Relaxed structures: CsGaSe2

In CsGaSe2, every Se atom was replaced by S or Te. Each began in the structure of CsGaSe2, and the atoms and the lattice relaxed within its symmetry.

CsGaS2 (C2), relaxed in r2SCAN:
{"group": "C2", "cell": {"a": 12.701, "b": 7.407, "c": 5.995, "beta": 93.43}, "sites": [["Cs", "4c", 0.1831, 0.9963, 0.2679], ["Ga", "2a", 0, 0.6137, 0], ["Ga", "2b", 0, 0.6137, 0.5], ["S", "4c", 0.0924, 0.787, 0.7616], ["S", "4c", 0.1023, 0.4609, 0.2633]]}

CsGaS2 (C2), relaxed in PBEsol:
{"group": "C2", "cell": {"a": 12.478, "b": 7.34, "c": 5.988, "beta": 96.4}, "sites": [["Cs", "4c", 0.1768, 0.9994, 0.2813], ["Ga", "2a", 0, 0.6127, 0], ["Ga", "2b", 0, 0.6126, 0.5], ["S", "4c", 0.0959, 0.7864, 0.772], ["S", "4c", 0.1048, 0.4594, 0.2749]]}

CsGaS2 (C2), held on the lattice of CsGaSe2, relaxed in r2SCAN:
{"group": "C2", "cell": {"a": 13.086, "b": 7.631, "c": 6.284, "beta": 93.56}, "sites": [["Cs", "4c", 0.1767, 0.0016, 0.2713], ["Ga", "2a", 0, 0.6126, 0], ["Ga", "2b", 0, 0.6133, 0.5], ["S", "4c", 0.0899, 0.7758, 0.762], ["S", "4c", 0.0973, 0.4676, 0.2637]]}

CsGaS2 (C2), held on the lattice of CsGaSe2, relaxed in PBEsol:
{"group": "C2", "cell": {"a": 12.804, "b": 7.573, "c": 6.271, "beta": 96.18}, "sites": [["Cs", "4c", 0.1735, 0.0039, 0.2831], ["Ga", "2a", 0, 0.6115, 0], ["Ga", "2b", 0, 0.6126, 0.5], ["S", "4c", 0.0925, 0.776, 0.7709], ["S", "4c", 0.1, 0.4659, 0.2738]]}
